Relaxed structures: MoIr5Al4

One point defect at a time was put into MoIr5Al4: Mo vacancy; Al-on-Mo antisite; Ir vacancy (site 3 of 3). The perfect cell has 40 atoms. Its lattice was held, and the atoms relaxed.

A neutral Mo vacancy in MoIr5Al4 (P4/mmm), 40-atom cell, relaxed in r2SCAN:
{"group": "I4/mmm", "cell": {"a": 5.831, "c": 32.156}, "sites": [["Al", "4e", 0, 0, 0.1043], ["Al", "4e", 0, 0, 0.2013], ["Al", "4e", 0, 0, 0.2986], ["Al", "4e", 0, 0, 0.3978], ["Al", "8g", 0, 0.5, 0.1046], ["Al", "8g", 0, 0.5, 0.2015], ["Ir", "8f", 0.25, 0.25, 0.25], ["Ir", "16m", 0.249, 0.249, 0.0559], ["Ir", "16m", 0.2497, 0.2497, 0.346], ["Mo", "2b", 0, 0, 0.5], ["Mo", "4c", 0, 0.5, 0]]}

A neutral Mo vacancy in MoIr5Al4 (P4/mmm), 40-atom cell, relaxed in PBEsol:
{"group": "I4/mmm", "cell": {"a": 5.806, "c": 32.239}, "sites": [["Al", "4e", 0, 0, 0.1041], ["Al", "4e", 0, 0, 0.2012], ["Al", "4e", 0, 0, 0.2986], ["Al", "4e", 0, 0, 0.3983], ["Al", "8g", 0, 0.5, 0.1043], ["Al", "8g", 0, 0.5, 0.2014], ["Ir", "8f", 0.25, 0.25, 0.25], ["Ir", "16m", 0.2482, 0.2482, 0.055], ["Ir", "16m", 0.2496, 0.2496, 0.3465], ["Mo", "2b", 0, 0, 0.5], ["Mo", "4c", 0, 0.5, 0]]}

A neutral Al-on-Mo antisite in MoIr5Al4 (P4/mmm), 40-atom cell, relaxed in r2SCAN:
{"group": "I4/mmm", "cell": {"a": 5.831, "c": 32.156}, "sites": [["Al", "2a", 0, 0, 0], ["Al", "4e", 0, 0, 0.1054], ["Al", "4e", 0, 0, 0.2019], ["Al", "4e", 0, 0, 0.2982], ["Al", "4e", 0, 0, 0.3952], ["Al", "8g", 0, 0.5, 0.1054], ["Al", "8g", 0, 0.5, 0.2019], ["Ir", "8f", 0.25, 0.25, 0.25], ["Ir", "16m", 0.2492, 0.2492, 0.4425], ["Ir", "16m", 0.2499, 0.2499, 0.1547], ["Mo", "2b", 0, 0, 0.5], ["Mo", "4c", 0, 0.5, 0]]}

A neutral Al-on-Mo antisite in MoIr5Al4 (P4/mmm), 40-atom cell, relaxed in PBEsol:
{"group": "I4/mmm", "cell": {"a": 5.806, "c": 32.239}, "sites": [["Al", "2a", 0, 0, 0], ["Al", "4e", 0, 0, 0.1052], ["Al", "4e", 0, 0, 0.2018], ["Al", "4e", 0, 0, 0.2983], ["Al", "4e", 0, 0, 0.3954], ["Al", "8g", 0, 0.5, 0.1052], ["Al", "8g", 0, 0.5, 0.2018], ["Ir", "8f", 0.25, 0.25, 0.25], ["Ir", "16m", 0.2492, 0.2492, 0.4433], ["Ir", "16m", 0.25, 0.25, 0.1543], ["Mo", "2b", 0, 0, 0.5], ["Mo", "4c", 0, 0.5, 0]]}

A neutral Ir vacancy (site 3 of 3) in MoIr5Al4 (P4/mmm), 40-atom cell, relaxed in r2SCAN:
{"group": "I4mm", "cell": {"a": 5.831, "c": 32.156}, "sites": [["Al", "8c", 0.2407, 0.2407, 0.3572], ["Al", "8c", 0.2422, 0.2422, 0.4504], ["Al", "8c", 0.2478, 0.2478, 0.1444], ["Al", "8c", 0.2497, 0.2497, 0.5474], ["Ir", "2a", 0, 0, 0.0947], ["Ir", "2a", 0, 0, 0.1937], ["Ir", "2a", 0, 0, 0.3047], ["Ir", "2a", 0, 0, 0.5004], ["Ir", "2a", 0, 0, 0.5961], ["Ir", "2a", 0, 0, 0.6919], ["Ir", "2a", 0, 0, 0.8101], ["Ir", "2a", 0, 0, 0.9045], ["Ir", "2a", 0, 0, 0.9986], ["Ir", "4b", 0, 0.5, 0.0949], ["Ir", "4b", 0, 0.5, 0.1923], ["Ir", "4b", 0, 0.5, 0.3092], ["Ir", "4b", 0, 0.5, 0.4045], ["Ir", "4b", 0, 0.5, 0.499], ["Mo", "8c", 0.2349, 0.2349, 0.7509]]}

A neutral Ir vacancy (site 3 of 3) in MoIr5Al4 (P4/mmm), 40-atom cell, relaxed in PBEsol:
{"group": "I4mm", "cell": {"a": 5.806, "c": 32.239}, "sites": [["Al", "8c", 0.2408, 0.2408, 0.357], ["Al", "8c", 0.242, 0.242, 0.4502], ["Al", "8c", 0.2483, 0.2483, 0.1446], ["Al", "8c", 0.2499, 0.2499, 0.5474], ["Ir", "2a", 0, 0, 0.095], ["Ir", "2a", 0, 0, 0.1942], ["Ir", "2a", 0, 0, 0.3045], ["Ir", "2a", 0, 0, 0.5004], ["Ir", "2a", 0, 0, 0.5963], ["Ir", "2a", 0, 0, 0.6928], ["Ir", "2a", 0, 0, 0.8093], ["Ir", "2a", 0, 0, 0.9042], ["Ir", "2a", 0, 0, 0.9985], ["Ir", "4b", 0, 0.5, 0.0952], ["Ir", "4b", 0, 0.5, 0.1931], ["Ir", "4b", 0, 0.5, 0.3084], ["Ir", "4b", 0, 0.5, 0.4042], ["Ir", "4b", 0, 0.5, 0.499], ["Mo", "8c", 0.2378, 0.2378, 0.7509]]}
